Crystal record: LiZnSBr (P3m1)

This crystal was modelled from LiCdSBr (P3m1) by replacing Cd by Zn.

How was it computed?
Structure relaxed by r2SCAN in the program VASP. Also run on that structure: the hybrid HSE06 (Quantum ESPRESSO). Relaxed separately: PBEsol (VASP).

Computing times, on virtual CPUs of a shared Intel Xeon server
Method | k-points | One run
r2SCAN (VASP) | 9×9×5 | not given
PBEsol (VASP) | 9×9×5 | not given
MS2 (GPAW) | 9×9×5 | 1.7 min on 2 CPUs
v2-sregTM (VASP) | 9×9×5 | not given
HSE06 (Quantum ESPRESSO) | 5×5×3 | not given
MN12-SX (VASP) | 5×5×3 | not given
One run is the wall time to compute the 4-atom cell from scratch, at fixed geometry with those k-points, plus any analysis of its bands, orbitals and charges, which differs between methods.

The formation energy's elemental references include the Br2 molecule and the S8 molecule. For the thermal conductivity, force constants were fitted to randomly displaced supercells, with k-meshes of their own, for the phonons' Boltzmann equation with three-phonon, four-phonon and isotope scattering. The crystal is perfect, ordered and at its 0 K volume, and conduction and scattering by electrons are left out. With r2SCAN or PBEsol, half of about 90 measured crystals came within a fifth and nine in ten within a factor of 2, not counting the softest and most anharmonic, for which no value is given. Where no program gave Born charges under r2SCAN, PBEsol's were used, which in eleven tests changed a value by up to 4%. A learned potential lacks long-range dipole forces, and is typically 10 to 25% from DFT.

What does the calculation predict?
Property | Method and value
Band gap (eV) | r2SCAN gives 3.07, HSE06 gives 3.60, PBEsol gives 2.46
Formation energy (eV/atom) | r2SCAN gives −1.348, PBEsol gives −1.167
Volume per atom (Å³) | r2SCAN gives 21.73, PBEsol gives 21.37
Mean lattice thermal conductivity at 300 K (W/(m K)) | r2SCAN gives 7.95, PBEsol gives 7.00

In r2SCAN the gap is direct; the valence edge is mainly S p; the conduction edge is mainly Zn s and S s.

What is known of its stability?
At 0 K, PBEsol finds no imaginary vibration at the zone centre.

Where are the atoms?
The crystal is trigonal (P3m1). Its primitive cell in extended XYZ format, in Å:
4
Lattice="3.8855 0 0 -1.9427 3.3649 0 0 0 6.6484" pbc="T T T"
Li 0 0 0.051
S 0 0 2.456
Br 0 2.243 5.648
Zn 0 2.243 3.049